Relaxed structures: Zr4AuC2As

In Zr4AuC2As, one Zr atom in 16 (site 2 of 2) was replaced by Mo, Hf or Ta. All runs used one cell of 32 atoms, in which the atoms and the lattice relaxed.

Zr4AuC2As (P-6m2), relaxed in HSE03:
{"group": "P-6m2", "cell": {"a": 3.4, "c": 13.261}, "sites": [["As", "1d", "1/3", "2/3", 0.5], ["Au", "1a", 0, 0, 0], ["C", "2i", "2/3", "1/3", 0.261], ["Zr", "2g", 0, 0, 0.3563], ["Zr", "2h", "1/3", "2/3", 0.1653]]}

Zr4AuC2As (P-6m2), relaxed in HSE06:
{"group": "P-6m2", "cell": {"a": 3.399, "c": 13.247}, "sites": [["As", "1d", "1/3", "2/3", 0.5], ["Au", "1a", 0, 0, 0], ["C", "2i", "2/3", "1/3", 0.2612], ["Zr", "2g", 0, 0, 0.3564], ["Zr", "2h", "1/3", "2/3", 0.1652]]}

Mo substituting for Zr (site 2 of 2) in Zr4AuC2As (P-6m2), 1 in 16, relaxed in r2SCAN:
{"group": "P3m1", "cell": {"a": 6.81, "c": 13.176}, "sites": [["As", "1a", 0, 0, 0.4994], ["As", "3d", 0.0017, 0.5009, 0.4987], ["Au", "1b", "1/3", "2/3", 0.9982], ["Au", "3d", 0.296, 0.148, 0.0044], ["C", "1c", "2/3", "1/3", 0.2574], ["C", "1c", "2/3", "1/3", 0.7422], ["C", "3d", 0.1654, 0.3307, 0.2562], ["C", "3d", 0.1672, 0.3345, 0.7401], ["Mo", "1a", 0, 0, 0.1867], ["Zr", "1a", 0, 0, 0.8326], ["Zr", "1b", "1/3", "2/3", 0.3508], ["Zr", "1b", "1/3", "2/3", 0.6451], ["Zr", "3d", 0.3327, 0.1664, 0.3544], ["Zr", "3d", 0.3339, 0.1669, 0.6434], ["Zr", "3d", 0.5004, 0.0008, 0.159], ["Zr", "3d", 0.5021, 0.0042, 0.8397]]}

Mo substituting for Zr (site 2 of 2) in Zr4AuC2As (P-6m2), 1 in 16, relaxed in PBEsol:
{"group": "P3m1", "cell": {"a": 6.705, "c": 13.2}, "sites": [["As", "1a", 0, 0, 0.4992], ["As", "3d", 0.0026, 0.5013, 0.4987], ["Au", "1b", "1/3", "2/3", 0.9984], ["Au", "3d", 0.296, 0.148, 0.0044], ["C", "1c", "2/3", "1/3", 0.2564], ["C", "1c", "2/3", "1/3", 0.743], ["C", "3d", 0.1648, 0.3297, 0.2553], ["C", "3d", 0.1673, 0.3347, 0.7414], ["Mo", "1a", 0, 0, 0.1851], ["Zr", "1a", 0, 0, 0.8325], ["Zr", "1b", "1/3", "2/3", 0.3492], ["Zr", "1b", "1/3", "2/3", 0.6464], ["Zr", "3d", 0.3334, 0.1667, 0.3533], ["Zr", "3d", 0.3342, 0.1671, 0.6449], ["Zr", "3d", 0.5007, 0.0014, 0.1592], ["Zr", "3d", 0.5018, 0.0035, 0.8394]]}

Mo substituting for Zr (site 2 of 2) in Zr4AuC2As (P-6m2), 1 in 16, relaxed in HSE03:
{"group": "P3m1", "cell": {"a": 6.761, "c": 13.238}, "sites": [["As", "1a", 0, 0, 0.4994], ["As", "3d", 0.0019, 0.5009, 0.4987], ["Au", "1b", "1/3", "2/3", 0.998], ["Au", "3d", 0.2966, 0.1483, 0.0045], ["C", "1c", "2/3", "1/3", 0.2585], ["C", "1c", "2/3", "1/3", 0.7412], ["C", "3d", 0.1651, 0.3303, 0.257], ["C", "3d", 0.1672, 0.3344, 0.7394], ["Mo", "1a", 0, 0, 0.1879], ["Zr", "1a", 0, 0, 0.8313], ["Zr", "1b", "1/3", "2/3", 0.3507], ["Zr", "1b", "1/3", "2/3", 0.6448], ["Zr", "3d", 0.3326, 0.1663, 0.3544], ["Zr", "3d", 0.3338, 0.1669, 0.6433], ["Zr", "3d", 0.5003, 0.0006, 0.161], ["Zr", "3d", 0.5019, 0.0037, 0.8376]]}

Mo substituting for Zr (site 2 of 2) in Zr4AuC2As (P-6m2), 1 in 16, relaxed in HSE06:
{"group": "P3m1", "cell": {"a": 6.76, "c": 13.222}, "sites": [["As", "1a", 0, 0, 0.4994], ["As", "3d", 0.0017, 0.5009, 0.4988], ["Au", "1b", "1/3", "2/3", 0.9979], ["Au", "3d", 0.2964, 0.1482, 0.0045], ["C", "1c", "2/3", "1/3", 0.2589], ["C", "1c", "2/3", "1/3", 0.741], ["C", "3d", 0.1653, 0.3307, 0.2571], ["C", "3d", 0.1672, 0.3344, 0.7391], ["Mo", "1a", 0, 0, 0.1881], ["Zr", "1a", 0, 0, 0.8314], ["Zr", "1b", "1/3", "2/3", 0.3509], ["Zr", "1b", "1/3", "2/3", 0.6445], ["Zr", "3d", 0.3324, 0.1662, 0.3546], ["Zr", "3d", 0.3338, 0.1669, 0.6431], ["Zr", "3d", 0.5002, 0.0005, 0.161], ["Zr", "3d", 0.502, 0.0039, 0.8378]]}

Hf substituting for Zr (site 2 of 2) in Zr4AuC2As (P-6m2), 1 in 16, relaxed in r2SCAN:
{"group": "P3m1", "cell": {"a": 6.839, "c": 13.204}, "sites": [["As", "1a", 0, 0, 0.4999], ["As", "3d", 0.0005, 0.5003, 0.4998], ["Au", "1b", "1/3", "2/3", 0.9997], ["Au", "3d", 0.3228, 0.1614, 0.0013], ["C", "1c", "2/3", "1/3", 0.2593], ["C", "1c", "2/3", "1/3", 0.7405], ["C", "3d", 0.1658, 0.3315, 0.2595], ["C", "3d", 0.1668, 0.3336, 0.7398], ["Hf", "1a", 0, 0, 0.1664], ["Zr", "1a", 0, 0, 0.8352], ["Zr", "1b", "1/3", "2/3", 0.3549], ["Zr", "1b", "1/3", "2/3", 0.6444], ["Zr", "3d", 0.3335, 0.1668, 0.6439], ["Zr", "3d", 0.3338, 0.1669, 0.356], ["Zr", "3d", 0.5003, 0.0006, 0.1623], ["Zr", "3d", 0.5003, 0.0007, 0.8373]]}

Hf substituting for Zr (site 2 of 2) in Zr4AuC2As (P-6m2), 1 in 16, relaxed in PBEsol:
{"group": "P3m1", "cell": {"a": 6.732, "c": 13.231}, "sites": [["As", "1a", 0, 0, 0.4999], ["As", "3d", 0.0006, 0.5003, 0.4998], ["Au", "1b", "1/3", "2/3", 0.9998], ["Au", "3d", 0.3226, 0.1613, 0.0011], ["C", "1c", "2/3", "1/3", 0.2585], ["C", "1c", "2/3", "1/3", 0.7414], ["C", "3d", 0.166, 0.332, 0.2587], ["C", "3d", 0.1668, 0.3337, 0.7407], ["Hf", "1a", 0, 0, 0.1665], ["Zr", "1a", 0, 0, 0.8347], ["Zr", "1b", "1/3", "2/3", 0.354], ["Zr", "1b", "1/3", "2/3", 0.6454], ["Zr", "3d", 0.3336, 0.1668, 0.645], ["Zr", "3d", 0.3338, 0.1669, 0.355], ["Zr", "3d", 0.5003, 0.0006, 0.8369], ["Zr", "3d", 0.5003, 0.0007, 0.1628]]}

Hf substituting for Zr (site 2 of 2) in Zr4AuC2As (P-6m2), 1 in 16, relaxed in HSE03:
{"group": "P3m1", "cell": {"a": 6.794, "c": 13.267}, "sites": [["As", "1a", 0, 0, 0.4999], ["As", "3d", 0.0004, 0.5002, 0.4998], ["Au", "1b", "1/3", "2/3", 0.9998], ["Au", "3d", 0.3243, 0.1622, 0.0011], ["C", "1c", "2/3", "1/3", 0.2604], ["C", "1c", "2/3", "1/3", 0.7394], ["C", "3d", 0.1662, 0.3323, 0.2607], ["C", "3d", 0.1668, 0.3336, 0.7389], ["Hf", "1a", 0, 0, 0.1675], ["Zr", "1a", 0, 0, 0.8334], ["Zr", "1b", "1/3", "2/3", 0.3554], ["Zr", "1b", "1/3", "2/3", 0.6441], ["Zr", "3d", 0.3335, 0.1668, 0.6437], ["Zr", "3d", 0.3338, 0.1669, 0.3563], ["Zr", "3d", 0.5003, 0.0006, 0.8351], ["Zr", "3d", 0.5003, 0.0006, 0.1645]]}

Hf substituting for Zr (site 2 of 2) in Zr4AuC2As (P-6m2), 1 in 16, relaxed in HSE06:
{"group": "P3m1", "cell": {"a": 6.792, "c": 13.253}, "sites": [["As", "1a", 0, 0, 0.4999], ["As", "3d", 0.0004, 0.5002, 0.4998], ["Au", "1b", "1/3", "2/3", 0.9998], ["Au", "3d", 0.3242, 0.1621, 0.0011], ["C", "1c", "2/3", "1/3", 0.2606], ["C", "1c", "2/3", "1/3", 0.7392], ["C", "3d", 0.1662, 0.3323, 0.2609], ["C", "3d", 0.1668, 0.3336, 0.7387], ["Hf", "1a", 0, 0, 0.1674], ["Zr", "1a", 0, 0, 0.8334], ["Zr", "1b", "1/3", "2/3", 0.3555], ["Zr", "1b", "1/3", "2/3", 0.644], ["Zr", "3d", 0.3335, 0.1668, 0.6436], ["Zr", "3d", 0.3338, 0.1669, 0.3563], ["Zr", "3d", 0.5003, 0.0006, 0.1643], ["Zr", "3d", 0.5003, 0.0006, 0.8352]]}

Ta substituting for Zr (site 2 of 2) in Zr4AuC2As (P-6m2), 1 in 16, relaxed in r2SCAN:
{"group": "P3m1", "cell": {"a": 6.813, "c": 13.217}, "sites": [["As", "1a", 0, 0, 0.4995], ["As", "3d", 0.0023, 0.5012, 0.4992], ["Au", "1b", "1/3", "2/3", 0.9987], ["Au", "3d", 0.304, 0.152, 0.0033], ["C", "1c", "2/3", "1/3", 0.2582], ["C", "1c", "2/3", "1/3", 0.7412], ["C", "3d", 0.1631, 0.3262, 0.2573], ["C", "3d", 0.1672, 0.3343, 0.7397], ["Ta", "1a", 0, 0, 0.1774], ["Zr", "1a", 0, 0, 0.8326], ["Zr", "1b", "1/3", "2/3", 0.3521], ["Zr", "1b", "1/3", "2/3", 0.6451], ["Zr", "3d", 0.3338, 0.1669, 0.6436], ["Zr", "3d", 0.3349, 0.1674, 0.3559], ["Zr", "3d", 0.5009, 0.0018, 0.1608], ["Zr", "3d", 0.5014, 0.0029, 0.8386]]}

Ta substituting for Zr (site 2 of 2) in Zr4AuC2As (P-6m2), 1 in 16, relaxed in PBEsol:
{"group": "P3m1", "cell": {"a": 6.709, "c": 13.239}, "sites": [["As", "1a", 0, 0, 0.4995], ["As", "3d", 0.0027, 0.5013, 0.4993], ["Au", "1b", "1/3", "2/3", 0.999], ["Au", "3d", 0.3039, 0.152, 0.0033], ["C", "1c", "2/3", "1/3", 0.2574], ["C", "1c", "2/3", "1/3", 0.7422], ["C", "3d", 0.1637, 0.3274, 0.2565], ["C", "3d", 0.1672, 0.3345, 0.7408], ["Ta", "1a", 0, 0, 0.1767], ["Zr", "1a", 0, 0, 0.8323], ["Zr", "1b", "1/3", "2/3", 0.3508], ["Zr", "1b", "1/3", "2/3", 0.6462], ["Zr", "3d", 0.3341, 0.1671, 0.6448], ["Zr", "3d", 0.3348, 0.1674, 0.3546], ["Zr", "3d", 0.501, 0.0021, 0.161], ["Zr", "3d", 0.5011, 0.0023, 0.8384]]}

Ta substituting for Zr (site 2 of 2) in Zr4AuC2As (P-6m2), 1 in 16, relaxed in HSE03:
{"group": "P3m1", "cell": {"a": 6.766, "c": 13.279}, "sites": [["As", "1a", 0, 0, 0.4995], ["As", "3d", 0.0024, 0.5012, 0.4993], ["Au", "1b", "1/3", "2/3", 0.9986], ["Au", "3d", 0.3055, 0.1527, 0.0032], ["C", "1c", "2/3", "1/3", 0.2594], ["C", "1c", "2/3", "1/3", 0.7401], ["C", "3d", 0.1633, 0.3265, 0.2584], ["C", "3d", 0.1671, 0.3343, 0.7389], ["Ta", "1a", 0, 0, 0.1785], ["Zr", "1a", 0, 0, 0.831], ["Zr", "1b", "1/3", "2/3", 0.3524], ["Zr", "1b", "1/3", "2/3", 0.6447], ["Zr", "3d", 0.3338, 0.1669, 0.6433], ["Zr", "3d", 0.3348, 0.1674, 0.3561], ["Zr", "3d", 0.501, 0.002, 0.163], ["Zr", "3d", 0.5013, 0.0026, 0.8364]]}

Ta substituting for Zr (site 2 of 2) in Zr4AuC2As (P-6m2), 1 in 16, relaxed in HSE06:
{"group": "P3m1", "cell": {"a": 6.764, "c": 13.268}, "sites": [["As", "1a", 0, 0, 0.4995], ["As", "3d", 0.0023, 0.5012, 0.4993], ["Au", "1b", "1/3", "2/3", 0.9985], ["Au", "3d", 0.3054, 0.1527, 0.0032], ["C", "1c", "2/3", "1/3", 0.2596], ["C", "1c", "2/3", "1/3", 0.7398], ["C", "3d", 0.1633, 0.3265, 0.2586], ["C", "3d", 0.1671, 0.3343, 0.7386], ["Ta", "1a", 0, 0, 0.1785], ["Zr", "1a", 0, 0, 0.831], ["Zr", "1b", "1/3", "2/3", 0.3526], ["Zr", "1b", "1/3", "2/3", 0.6446], ["Zr", "3d", 0.3337, 0.1669, 0.6431], ["Zr", "3d", 0.3348, 0.1674, 0.3563], ["Zr", "3d", 0.501, 0.002, 0.163], ["Zr", "3d", 0.5014, 0.0028, 0.8365]]}
